Relaxed structures: TiCrCSi

In TiCrCSi at 6 GPa, every Ti atom was replaced by Al, Zr, Nb or Hf. Each began in the structure of TiCrCSi, and the atoms and the lattice relaxed at 6 GPa within its symmetry.

TiCrCSi (R3m), at 6 GPa, relaxed in r2SCAN (VASP):
{"group": "R3m", "cell": {"a": 2.925, "c": 18.605}, "sites": [["C", "3a", 0, 0, 0.7444], ["Cr", "3a", 0, 0, 0.0242], ["Si", "3a", 0, 0, 0.2562], ["Ti", "3a", 0, 0, 0.4752]]}

AlCrCSi (R3m), at 6 GPa, spin-polarized, relaxed in PBE (VASP) (doubtful):
{"group": "R3m", "cell": {"a": 2.884, "c": 18.508}, "sites": [["Al", "3a", 0, 0, 0.4751], ["C", "3a", 0, 0, 0.7482], ["Cr", "3a", 0, 0, 0.0213], ["Si", "3a", 0, 0, 0.2554]]}

ZrCrCSi (R3m), at 6 GPa, relaxed in PBE (VASP):
{"group": "R3m", "cell": {"a": 3.106, "c": 18.718}, "sites": [["C", "3a", 0, 0, 0.2627], ["Cr", "3a", 0, 0, 0.9773], ["Si", "3a", 0, 0, 0.7372], ["Zr", "3a", 0, 0, 0.5228]]}

NbCrCSi (R3m), at 6 GPa, spin-polarized, relaxed in PBE (VASP):
{"group": "R3m", "cell": {"a": 2.97, "c": 19.133}, "sites": [["C", "3a", 0, 0, 0.2595], ["Cr", "3a", 0, 0, 0.9747], ["Nb", "3a", 0, 0, 0.5231], ["Si", "3a", 0, 0, 0.7428]]}

HfCrCSi (R3m), at 6 GPa, relaxed in r2SCAN (VASP):
{"group": "R3m", "cell": {"a": 3.091, "c": 18.428}, "sites": [["C", "3a", 0, 0, 0.2605], ["Cr", "3a", 0, 0, 0.9778], ["Hf", "3a", 0, 0, 0.5235], ["Si", "3a", 0, 0, 0.7382]]}
